Crystal record: Zr4InO2Se (P-6m2)

This crystal was derived from Zr4InC2Se (P-6m2) by replacing C by O.

Method
r2SCAN: meta-GGA DFT (our DFT code), gave the structure
PBEsol: plane-wave DFT (our DFT code), relaxed for itself

Computing times, on virtual CPUs of a shared AMD EPYC server
Method | k-points | One run
r2SCAN (our DFT code) | 13×13×3 | 61 s on 1 CPU
PBEsol (our DFT code) | 13×13×3 | 41 s on 1 CPU
r2SCAN+rVV10 (VASP) | 13×13×3 | not given
HSE06 (our DFT code) | 11×11×3 | 64 s on 6 CPUs
One run is the wall time to compute the 8-atom cell from scratch, at fixed geometry with those k-points, plus any analysis of its bands, orbitals and charges, which differs between methods.

The resistivity is only the part that phonons cause in a perfect, ordered crystal, by the Boltzmann equation with harmonic phonons and no thermal expansion. In tests, half of 74 compounds measured 1.1 to 2 times r2SCAN's value, or 1.2 to 2.1 times PBEsol's, in part from their defects. A quarter measured more, carbides often several times as much, and a few about a third less than was computed. Oxides are less sure: in IrO₂, both functionals give only about a quarter of a clean crystal's value. With a mean free path under about 3 nm a real metal's resistivity begins to saturate. That is left out, and may be why PBEsol puts titanium's and vanadium's about 25% high. The mean over directions is the inverse of the mean conductivity, and is near a polycrystal's value.

Structure
The crystal is hexagonal (P-6m2). Its primitive cell in extended XYZ format, in Å:
8
Lattice="3.4204 0 0 -1.7102 2.9621 0 0 0 13.3156" pbc="T T T"
O 1.71 0.987 3.545
O 1.71 0.987 9.77
Se 0 1.975 6.658
Zr 0 0 4.724
Zr 0 0 8.592
Zr 0 1.975 2.398
Zr 0 1.975 10.918
In 0 0 0

Properties
Formation energy (eV/atom): r2SCAN gives −1.652, PBEsol gives −1.632
Volume per atom (Å³): r2SCAN gives 16.86, PBEsol gives 16.35
Resistivity from phonons at 300 K (mean over directions), in μΩ cm: PBEsol gives 119.1
Bulk modulus (GPa): PBEsol gives 138

It has no band gap in r2SCAN, and the states at the Fermi level are mainly Zr d. It has none in HSE06 either. The machine-learned potential SevenNet-0 disagrees on the bulk modulus, giving 186 GPa.

Stability
At 0 K, r2SCAN finds an imaginary vibration in a supercell of 256 atoms, which may only come from too few k-points, though PBEsol finds no imaginary vibration in a supercell of 256 atoms.